Relaxed structures: Si3GeSn2

Superlattices of Si3GeSn2 and Si3CSn2 were built with (010) interfaces. Each has n planes of Ge and then n of C, and n was varied. Indices refer to the conventional cell of the ordered crystal (Cm). Each stands free: its atoms and lattice relaxed, so the two kinds of layer share one in-plane lattice. The two pure crystals are given unstrained, in the same structure.

Si3GeSn2 (Cm), relaxed in PBEsol (VASP):
{"group": "Cm", "cell": {"a": 13.697, "b": 4.07, "c": 5.85, "beta": 115.16}, "sites": [["Ge", "2a", 0.1526, 0.5, 0.1665], ["Si", "2a", 0.0115, 0.5, 0.7439], ["Si", "2a", 0.0135, 0, 0.5278], ["Si", "2a", 0.1533, 0, 0.3958], ["Sn", "2a", 0.3334, 0, 0.7976], ["Sn", "2a", 0.3356, 0.5, 0.1183]]}

Si3GeSn2 (Cm), relaxed in revPBE (SIESTA):
{"group": "Cm", "cell": {"a": 14.01, "b": 4.166, "c": 5.984, "beta": 115.18}, "sites": [["Ge", "2a", 0.1524, 0.5, 0.1664], ["Si", "2a", 0.0109, 0.5, 0.7417], ["Si", "2a", 0.0137, 0, 0.5279], ["Si", "2a", 0.153, 0, 0.398], ["Sn", "2a", 0.3337, 0, 0.7984], ["Sn", "2a", 0.3364, 0.5, 0.1177]]}

Si6GeCSn4 (Pm), 1 + 1 superlattice, relaxed in revPBE (SIESTA):
{"group": "Pm", "cell": {"a": 5.777, "b": 3.917, "c": 12.449, "beta": 90.18}, "sites": [["C", "1a", 0.5017, 0, 0.6472], ["Ge", "1b", 0.0213, 0.5, 0.1524], ["Si", "1a", 0.2529, 0, 0.542], ["Si", "1a", 0.2662, 0, 0.1526], ["Si", "1a", 0.518, 0, 0.0021], ["Si", "1b", 0.008, 0.5, 0.536], ["Si", "1b", 0.6624, 0.5, 0.6474], ["Si", "1b", 0.7494, 0.5, 0.0043], ["Sn", "1a", 0.3047, 0, 0.8084], ["Sn", "1a", 0.4568, 0, 0.3476], ["Sn", "1b", 0.8136, 0.5, 0.3451], ["Sn", "1b", 0.945, 0.5, 0.8149]]}

Si6GeCSn4 (Pc), 2 + 2 superlattice, relaxed in revPBE (SIESTA):
{"group": "Pc", "cell": {"a": 5.871, "b": 7.465, "c": 13.904, "beta": 113.35}, "sites": [["C", "2a", 0.8941, 0.1264, 0.8642], ["Ge", "2a", 0.8557, 0.3779, 0.3489], ["Si", "2a", 0.0674, 0.089, 0.3563], ["Si", "2a", 0.072, 0.336, 0.8504], ["Si", "2a", 0.4856, 0.1088, 0.4727], ["Si", "2a", 0.4881, 0.3563, 0.9815], ["Si", "2a", 0.7017, 0.3755, 0.4861], ["Si", "2a", 0.7464, 0.1241, 0.964], ["Sn", "2a", 0.0692, 0.0855, 0.1633], ["Sn", "2a", 0.1163, 0.3345, 0.6648], ["Sn", "2a", 0.4471, 0.3485, 0.1668], ["Sn", "2a", 0.5564, 0.0962, 0.681]]}

Si3CSn2 (Cm), relaxed in revPBE (SIESTA):
{"group": "Cm", "cell": {"a": 13.927, "b": 3.272, "c": 5.848, "beta": 112.03}, "sites": [["C", "2a", 0.1361, 0.5, 0.1174], ["Si", "2a", 0.0279, 0, 0.5371], ["Si", "2a", 0.0368, 0.5, 0.2626], ["Si", "2a", 0.1452, 0, 0.9548], ["Sn", "2a", 0.3175, 0.5, 0.4487], ["Sn", "2a", 0.3366, 0, 0.9295]]}
